Trigonal NaSbTe2 from first principles

The starting structure is that of MgTe (P6_3mc), with Mg replaced by equal parts of Na and Sb in one ordered arrangement.

Structure relaxed by PBEsol in our DFT code. Also run on that structure: G0W0@PBE (VASP). Relaxed separately: the machine-learned potential PET-OMat-S.

Computing times, on virtual CPUs of a shared Intel Xeon (Granite Rapids) server
Method | k-points | One run
PBEsol (our DFT code) | 6×6×4 | 33 s on 1 CPU
LAK (VASP) | 6×6×4 | not given
HSE06@PBE (GPAW) | 3×3×2 | not given
G0W0@PBE (VASP) | 3×3×2 | not given
PET-OMat-S | n/a | under 1 s on 1 CPU
One run is the wall time to compute the 4-atom cell from scratch, at fixed geometry with those k-points, plus any analysis of its bands, orbitals and charges, which differs between methods.

The G0W0@PBE gap is rough, as its k-mesh is coarse. Spin-orbit coupling is left out of the properties listed below, though the crystal holds Te.

Band gap (eV): PBEsol gives 0.44, G0W0@PBE gives 0.62
Formation energy (eV/atom): PBEsol gives −0.274, PET-OMat-S gives −0.346
Volume per atom (Å³): PBEsol gives 38.16, PET-OMat-S gives 41.08
Bulk modulus (GPa): PET-OMat-S gives 16

In PBEsol the gap is direct; the valence edge is mainly Te p and Sb s; the conduction edge is mainly Sb p. Local-orbital PBE in the program CP2K has no result, as it failed a test of convergence.

A sample of this composition has been made, with a cell that fits Fm-3m (Eisenmann et al., 1979).

At 0 K, PBEsol finds almost no stiffness against one strain. In PBEsol another structure, of space group R-3m, lies 166 meV/atom lower.

data_NaSbTe2
_symmetry_space_group_name_H-M 'P3m1'
_symmetry_Int_Tables_number 156
_cell_length_a 5.201
_cell_length_b 5.201
_cell_length_c 6.517
_cell_angle_alpha 90
_cell_angle_beta 90
_cell_angle_gamma 120
loop_
_atom_site_label
_atom_site_fract_x
_atom_site_fract_y
_atom_site_fract_z
Na1 0.6667 0.3333 0.4187
Sb1 0.3333 0.6667 0.9945
Te1 0.3333 0.6667 0.4134
Te2 0.6667 0.3333 0.9134